Relaxed structures: Ge2N2O

Films of Ge2N2O with (010) faces were cut to different thicknesses. Each has the bulk's composition, and bare surfaces. The in-plane lattice was held at the bulk's, and all atoms relaxed.

The (010) surface of Ge2N2O (Cmc21), 5.8 Å film, relaxed in PBEsol (VASP):
20
Lattice="9.3436 0 0 0 5.1267 0 0 0 17.2975" pbc="T T F"
O 0 1.342 6.515
N 1.818 3.791 6.483
N 7.526 3.791 6.483
Ge 1.547 2.132 6.866
Ge 7.796 2.132 6.866
O 4.672 4.108 7.29
Ge 2.989 4.46 7.691
Ge 6.355 4.46 7.691
N 2.651 1.135 7.894
N 6.692 1.135 7.894
N 2.651 3.698 9.403
N 6.692 3.698 9.403
Ge 2.989 1.897 9.607
Ge 6.355 1.897 9.607
O 4.672 1.544 10.008
Ge 1.547 4.695 10.432
Ge 7.796 4.695 10.432
N 1.818 1.227 10.814
N 7.526 1.227 10.814
O 0 3.905 10.783

The (010) surface of Ge2N2O (Cmc21), 8.7 Å film, relaxed in PBEsol (VASP):
30
Lattice="9.3436 0 0 0 5.1267 0 0 0 20.189" pbc="T T F"
O 0 1.358 6.447
N 1.827 3.8 6.473
N 7.517 3.8 6.473
Ge 1.526 2.152 6.86
Ge 7.818 2.152 6.86
O 4.672 4.219 7.207
Ge 2.988 4.468 7.692
Ge 6.356 4.468 7.692
N 2.589 1.134 7.92
N 6.755 1.134 7.92
N 2.77 3.733 9.405
N 6.574 3.733 9.405
Ge 3.024 1.929 9.545
Ge 6.32 1.929 9.545
O 4.672 1.434 9.97
O 0 3.997 10.219
Ge 1.648 4.493 10.644
Ge 7.695 4.493 10.644
N 1.902 1.17 10.784
N 7.441 1.17 10.784
N 2.083 3.698 12.269
N 7.26 3.698 12.269
Ge 1.684 1.905 12.497
Ge 7.66 1.905 12.497
O 0 1.655 12.982
Ge 3.146 4.716 13.329
Ge 6.198 4.716 13.329
N 2.845 1.237 13.716
N 6.498 1.237 13.716
O 4.672 3.921 13.742

The (010) surface of Ge2N2O (Cmc21), 11.6 Å film, relaxed in PBEsol (VASP):
40
Lattice="9.3436 0 0 0 5.1267 0 0 0 23.0804" pbc="T T F"
O 0 1.37 6.429
N 1.832 3.807 6.469
N 7.512 3.807 6.469
Ge 1.522 2.162 6.857
Ge 7.821 2.162 6.857
O 4.672 4.244 7.199
Ge 2.988 4.477 7.692
Ge 6.356 4.477 7.692
N 2.57 1.138 7.926
N 6.773 1.138 7.926
N 2.777 3.741 9.405
N 6.566 3.741 9.405
Ge 3.032 1.941 9.537
Ge 6.311 1.941 9.537
O 4.672 1.425 9.934
O 0 4.07 10.117
Ge 1.646 4.495 10.637
Ge 7.698 4.495 10.637
N 1.941 1.168 10.797
N 7.403 1.168 10.797
N 1.941 3.731 12.283
N 7.403 3.731 12.283
Ge 1.646 1.932 12.444
Ge 7.698 1.932 12.444
O 0 1.507 12.963
O 4.672 3.989 13.147
Ge 3.032 4.504 13.544
Ge 6.311 4.504 13.544
N 2.777 1.178 13.676
N 6.566 1.178 13.676
N 2.57 3.702 15.155
N 6.773 3.702 15.155
Ge 2.988 1.914 15.388
Ge 6.356 1.914 15.388
O 4.672 1.68 15.881
Ge 1.522 4.725 16.223
Ge 7.821 4.725 16.223
N 1.832 1.244 16.611
N 7.512 1.244 16.611
O 0 3.933 16.651
